Crystal record: PtAuIn3 (P2/c)

PtAuIn3 was built from Pt2In3 (P-3m1) by making a 2 + 2 superlattice of Pt and Au (11-20) planes.

How was it computed?
VASP relaxed the cell in r2SCAN, with PBE PAW potentials (In_d, Pt, Au), a 450 eV cutoff, Gaussian smearing of 0.1 eV. A copy was also relaxed with PBEsol (VASP) and the machine-learned potential PET-MAD-S 1.6.

Computing times, on virtual CPUs of a shared AMD EPYC server
Method | k-points | One run
r2SCAN (VASP) | 5×4×3 | not given
r2SCAN (GPAW) | 5×4×3 | 11 min on 8 CPUs
PBEsol (VASP) | 5×4×3 | not given
v2-sregTM (VASP) | 5×4×3 | not given
PET-MAD-S 1.6 | n/a | under 1 s on 1 CPU
One run is the wall time to compute the 20-atom cell from scratch, at fixed geometry with those k-points, plus any analysis of its bands, orbitals and charges, which differs between methods.

The density of states is a broadened average over interpolated bands, and can be 20% or more from the value at the Fermi level itself.

Where are the atoms?
The crystal is monoclinic (P2/c). Its primitive cell in POSCAR format:
PtAuIn3
1.0
5.7489 -0.1501 0
-0.2138 8.1968 0
0 0 9.0669
In Au Pt
12 4 4
Direct
0 0 0.9924
0 0 0.5074
0 0.5 0.2576
0 0.5 0.7426
0.3347 0.6607 0.9939
0.3458 0.6517 0.5072
0.3347 0.1607 0.2561
0.3458 0.1517 0.7428
0.6653 0.3393 0.9939
0.6542 0.3483 0.5072
0.6653 0.8393 0.2561
0.6542 0.8483 0.7428
0.8109 0.6753 0.0001
0.8109 0.1753 0.2499
0.1891 0.3247 0.0001
0.1891 0.8247 0.2499
0.8247 0.6804 0.4995
0.8247 0.1804 0.7505
0.1753 0.3196 0.4995
0.1753 0.8196 0.7505

What does the calculation predict?
Property | r2SCAN | PBEsol | PET-MAD-S 1.6
Formation energy (eV/atom) | −0.384 | −0.312 | −0.397
Volume per atom (Å³) | 21.35 | 20.89 | 21.36
Bulk modulus (GPa) | n/a | n/a | 70
Density of states within 0.4 eV of E_F (states/eV per atom) | 0.30 | 0.31 | n/a

It has no band gap in r2SCAN.

What is known of its stability?
At 0 K, PET-MAD-S 1.6 finds no imaginary vibration in a supercell of 80 atoms.